Relaxed structures: AlB5P6

Hydrostatic pressure was applied to AlB5P6. The atoms and the lattice relaxed at each pressure.

AlB5P6 (Amm2), at 1 GPa, relaxed in PBE+D3(BJ):
{"group": "Amm2", "cell": {"a": 6.64, "b": 3.271, "c": 17.47}, "sites": [["Al", "2a", 0, 0, 0.3391], ["B", "2a", 0, 0, 0.0096], ["B", "2a", 0, 0, 0.6593], ["B", "2b", 0.5, 0, 0.3309], ["B", "2b", 0.5, 0, 0.6645], ["B", "2b", 0.5, 0, 0.9983], ["P", "2a", 0, 0, 0.1121], ["P", "2a", 0, 0, 0.4629], ["P", "2a", 0, 0, 0.7613], ["P", "2b", 0.5, 0, 0.2205], ["P", "2b", 0.5, 0, 0.5541], ["P", "2b", 0.5, 0, 0.8874]]}

AlB5P6 (Amm2), at 2 GPa, relaxed in PBE+D3(BJ):
{"group": "Amm2", "cell": {"a": 6.495, "b": 3.262, "c": 17.447}, "sites": [["Al", "2a", 0, 0, 0.3395], ["B", "2a", 0, 0, 0.0099], ["B", "2a", 0, 0, 0.6594], ["B", "2b", 0.5, 0, 0.3306], ["B", "2b", 0.5, 0, 0.6642], ["B", "2b", 0.5, 0, 0.9981], ["P", "2a", 0, 0, 0.1123], ["P", "2a", 0, 0, 0.4631], ["P", "2a", 0, 0, 0.7613], ["P", "2b", 0.5, 0, 0.2203], ["P", "2b", 0.5, 0, 0.554], ["P", "2b", 0.5, 0, 0.8873]]}

AlB5P6 (Amm2), at 4 GPa, relaxed in PBE+D3(BJ):
{"group": "Amm2", "cell": {"a": 6.268, "b": 3.247, "c": 17.405}, "sites": [["Al", "2a", 0, 0, 0.34], ["B", "2a", 0, 0, 0.0102], ["B", "2a", 0, 0, 0.6596], ["B", "2b", 0.5, 0, 0.3302], ["B", "2b", 0.5, 0, 0.6639], ["B", "2b", 0.5, 0, 0.9979], ["P", "2a", 0, 0, 0.1125], ["P", "2a", 0, 0, 0.4635], ["P", "2a", 0, 0, 0.7614], ["P", "2b", 0.5, 0, 0.22], ["P", "2b", 0.5, 0, 0.5538], ["P", "2b", 0.5, 0, 0.8871]]}
